Relaxed structures: MgCu2O3

In MgCu2O3, one Mg atom in 8 was replaced by Ga or Bi. All runs used one cell of 48 atoms, in which the atoms and the lattice relaxed.

MgCu2O3 (Pmmn), relaxed in r2SCAN+D3(BJ)-ATM:
{"group": "Pmmn", "origin": 2, "cell": {"a": 4.015, "b": 9.303, "c": 3.156}, "sites": [["Cu", "4e", 0.25, 0.5866, 0.8341], ["Mg", "2a", 0.25, 0.25, 0.6234], ["O", "2b", 0.25, 0.75, 0.4768], ["O", "4e", 0.25, 0.096, 0.1191]]}

Ga substituting for Mg in MgCu2O3 (Pmmn), 1 in 8, relaxed in r2SCAN:
{"group": "Amm2", "cell": {"a": 9.376, "b": 8.073, "c": 12.626}, "sites": [["Cu", "4c", 0.3371, 0, 0.9599], ["Cu", "4c", 0.3373, 0, 0.2119], ["Cu", "4c", 0.3374, 0, 0.4616], ["Cu", "4c", 0.3389, 0, 0.7134], ["Cu", "8f", 0.1639, 0.2476, 0.5401], ["Cu", "8f", 0.164, 0.2489, 0.2884], ["Ga", "2a", 0, 0, 0.9028], ["Mg", "2a", 0, 0, 0.1525], ["Mg", "2a", 0, 0, 0.4036], ["Mg", "2a", 0, 0, 0.6539], ["Mg", "4e", 0.5, 0.2494, 0.347], ["Mg", "4e", 0.5, 0.2496, 0.0967], ["O", "2b", 0.5, 0, 0.1216], ["O", "2b", 0.5, 0, 0.3717], ["O", "2b", 0.5, 0, 0.6206], ["O", "2b", 0.5, 0, 0.8706], ["O", "4c", 0.145, 0, 0.019], ["O", "4c", 0.149, 0, 0.7816], ["O", "4c", 0.1509, 0, 0.2772], ["O", "4c", 0.1529, 0, 0.5291], ["O", "4d", 0, 0.2425, 0.879], ["O", "4d", 0, 0.2493, 0.6288], ["O", "8f", 0.3469, 0.248, 0.9722], ["O", "8f", 0.348, 0.248, 0.7223]]}

Ga substituting for Mg in MgCu2O3 (Pmmn), 1 in 8, relaxed in PBEsol:
{"group": "Amm2", "cell": {"a": 9.354, "b": 8.071, "c": 12.661}, "sites": [["Cu", "4c", 0.3365, 0, 0.9595], ["Cu", "4c", 0.3367, 0, 0.4613], ["Cu", "4c", 0.3369, 0, 0.2115], ["Cu", "4c", 0.3385, 0, 0.7135], ["Cu", "8f", 0.1644, 0.2479, 0.5405], ["Cu", "8f", 0.1644, 0.2491, 0.2886], ["Ga", "2a", 0, 0, 0.9032], ["Mg", "2a", 0, 0, 0.1531], ["Mg", "2a", 0, 0, 0.4042], ["Mg", "2a", 0, 0, 0.6544], ["Mg", "4e", 0.5, 0.2493, 0.3465], ["Mg", "4e", 0.5, 0.2497, 0.0962], ["O", "2b", 0.5, 0, 0.1232], ["O", "2b", 0.5, 0, 0.3736], ["O", "2b", 0.5, 0, 0.6227], ["O", "2b", 0.5, 0, 0.8722], ["O", "4c", 0.1456, 0, 0.019], ["O", "4c", 0.1497, 0, 0.7814], ["O", "4c", 0.1514, 0, 0.277], ["O", "4c", 0.1535, 0, 0.529], ["O", "4d", 0, 0.2424, 0.8771], ["O", "4d", 0, 0.2493, 0.6272], ["O", "8f", 0.3464, 0.2481, 0.9723], ["O", "8f", 0.3475, 0.2483, 0.7224]]}

Ga substituting for Mg in MgCu2O3 (Pmmn), 1 in 8, relaxed in r2SCAN+D3(BJ)-ATM:
{"group": "Amm2", "cell": {"a": 9.328, "b": 8.061, "c": 12.545}, "sites": [["Cu", "4c", 0.3371, 0, 0.959], ["Cu", "4c", 0.3372, 0, 0.4605], ["Cu", "4c", 0.3372, 0, 0.2108], ["Cu", "4c", 0.3387, 0, 0.7122], ["Cu", "8f", 0.1643, 0.2488, 0.2895], ["Cu", "8f", 0.1643, 0.2476, 0.5414], ["Ga", "2a", 0, 0, 0.9043], ["Mg", "2a", 0, 0, 0.1541], ["Mg", "2a", 0, 0, 0.4052], ["Mg", "2a", 0, 0, 0.6554], ["Mg", "4e", 0.5, 0.2495, 0.3454], ["Mg", "4e", 0.5, 0.2497, 0.0952], ["O", "2b", 0.5, 0, 0.1192], ["O", "2b", 0.5, 0, 0.3694], ["O", "2b", 0.5, 0, 0.6184], ["O", "2b", 0.5, 0, 0.8684], ["O", "4c", 0.1456, 0, 0.0208], ["O", "4c", 0.1494, 0, 0.7831], ["O", "4c", 0.1514, 0, 0.2787], ["O", "4c", 0.1534, 0, 0.5306], ["O", "4d", 0, 0.2427, 0.8811], ["O", "4d", 0, 0.2492, 0.631], ["O", "8f", 0.3465, 0.248, 0.9707], ["O", "8f", 0.3476, 0.2481, 0.7207]]}

Ga substituting for Mg in MgCu2O3 (Pmmn), 1 in 8, relaxed in HSE06:
{"group": "Amm2", "cell": {"a": 9.355, "b": 8.172, "c": 12.677}, "sites": [["Cu", "4c", 0.3336, 0, 0.2133], ["Cu", "4c", 0.3344, 0, 0.4601], ["Cu", "4c", 0.339, 0, 0.9641], ["Cu", "4c", 0.3416, 0, 0.7149], ["Cu", "8f", 0.1629, 0.2445, 0.5379], ["Cu", "8f", 0.1637, 0.2472, 0.2864], ["Ga", "2a", 0, 0, 0.9011], ["Mg", "2a", 0, 0, 0.1491], ["Mg", "2a", 0, 0, 0.4005], ["Mg", "2a", 0, 0, 0.6517], ["Mg", "4e", 0.5, 0.2455, 0.0993], ["Mg", "4e", 0.5, 0.2477, 0.3501], ["O", "2b", 0.5, 0, 0.1274], ["O", "2b", 0.5, 0, 0.3738], ["O", "2b", 0.5, 0, 0.6246], ["O", "2b", 0.5, 0, 0.8773], ["O", "4c", 0.1452, 0, 0.0167], ["O", "4c", 0.1489, 0, 0.2749], ["O", "4c", 0.1513, 0, 0.7802], ["O", "4c", 0.1525, 0, 0.5269], ["O", "4d", 0, 0.2411, 0.8761], ["O", "4d", 0, 0.2479, 0.6269], ["O", "8f", 0.3467, 0.2312, 0.9738], ["O", "8f", 0.348, 0.2305, 0.7238]]}

Bi substituting for Mg in MgCu2O3 (Pmmn), 1 in 8, relaxed in r2SCAN:
{"group": "Amm2", "cell": {"a": 9.476, "b": 8.125, "c": 12.965}, "sites": [["Bi", "2a", 0, 0, 0.9085], ["Cu", "4c", 0.3368, 0, 0.4608], ["Cu", "4c", 0.3369, 0, 0.2082], ["Cu", "4c", 0.3439, 0, 0.7122], ["Cu", "4c", 0.348, 0, 0.9671], ["Cu", "8f", 0.1677, 0.2426, 0.2806], ["Cu", "8f", 0.1715, 0.2468, 0.5459], ["Mg", "2a", 0, 0, 0.1591], ["Mg", "2a", 0, 0, 0.4042], ["Mg", "2a", 0, 0, 0.6462], ["Mg", "4e", 0.5, 0.2484, 0.3486], ["Mg", "4e", 0.5, 0.2495, 0.5985], ["O", "2b", 0.5, 0, 0.1241], ["O", "2b", 0.5, 0, 0.3749], ["O", "2b", 0.5, 0, 0.6209], ["O", "2b", 0.5, 0, 0.8721], ["O", "4c", 0.1518, 0, 0.5236], ["O", "4c", 0.1531, 0, 0.7689], ["O", "4c", 0.1578, 0, 0.2761], ["O", "4c", 0.1789, 0, 0.0499], ["O", "4d", 0, 0.2346, 0.3588], ["O", "4d", 0, 0.2469, 0.1218], ["O", "8f", 0.3494, 0.2467, 0.9756], ["O", "8f", 0.3515, 0.242, 0.7232]]}

Bi substituting for Mg in MgCu2O3 (Pmmn), 1 in 8, relaxed in PBEsol:
{"group": "Amm2", "cell": {"a": 9.445, "b": 8.12, "c": 12.994}, "sites": [["Bi", "2a", 0, 0, 0.9105], ["Cu", "4c", 0.336, 0, 0.2079], ["Cu", "4c", 0.3364, 0, 0.4608], ["Cu", "4c", 0.3437, 0, 0.7118], ["Cu", "4c", 0.3476, 0, 0.9668], ["Cu", "8f", 0.1678, 0.2434, 0.2805], ["Cu", "8f", 0.1713, 0.2465, 0.5457], ["Mg", "2a", 0, 0, 0.1601], ["Mg", "2a", 0, 0, 0.4046], ["Mg", "2a", 0, 0, 0.6474], ["Mg", "4e", 0.5, 0.2483, 0.348], ["Mg", "4e", 0.5, 0.2499, 0.598], ["O", "2b", 0.5, 0, 0.1259], ["O", "2b", 0.5, 0, 0.3768], ["O", "2b", 0.5, 0, 0.6218], ["O", "2b", 0.5, 0, 0.8732], ["O", "4c", 0.1521, 0, 0.5235], ["O", "4c", 0.1541, 0, 0.769], ["O", "4c", 0.1582, 0, 0.2762], ["O", "4c", 0.1788, 0, 0.0492], ["O", "4d", 0, 0.2349, 0.3574], ["O", "4d", 0, 0.2469, 0.1207], ["O", "8f", 0.3488, 0.2465, 0.9758], ["O", "8f", 0.3513, 0.241, 0.7233]]}

Bi substituting for Mg in MgCu2O3 (Pmmn), 1 in 8, relaxed in r2SCAN+D3(BJ)-ATM:
{"group": "Amm2", "cell": {"a": 9.421, "b": 8.116, "c": 12.87}, "sites": [["Bi", "2a", 0, 0, 0.9107], ["Cu", "4c", 0.3364, 0, 0.2073], ["Cu", "4c", 0.3366, 0, 0.4596], ["Cu", "4c", 0.344, 0, 0.7108], ["Cu", "4c", 0.3477, 0, 0.9656], ["Cu", "8f", 0.1679, 0.2427, 0.282], ["Cu", "8f", 0.1719, 0.2465, 0.5469], ["Mg", "2a", 0, 0, 0.1609], ["Mg", "2a", 0, 0, 0.4057], ["Mg", "2a", 0, 0, 0.6479], ["Mg", "4e", 0.5, 0.2484, 0.3469], ["Mg", "4e", 0.5, 0.2498, 0.5969], ["O", "2b", 0.5, 0, 0.1223], ["O", "2b", 0.5, 0, 0.3724], ["O", "2b", 0.5, 0, 0.618], ["O", "2b", 0.5, 0, 0.8695], ["O", "4c", 0.1522, 0, 0.5251], ["O", "4c", 0.1538, 0, 0.7703], ["O", "4c", 0.1581, 0, 0.2781], ["O", "4c", 0.18, 0, 0.0517], ["O", "4d", 0, 0.2346, 0.3613], ["O", "4d", 0, 0.2469, 0.1239], ["O", "8f", 0.3489, 0.2464, 0.9739], ["O", "8f", 0.3511, 0.2416, 0.7216]]}
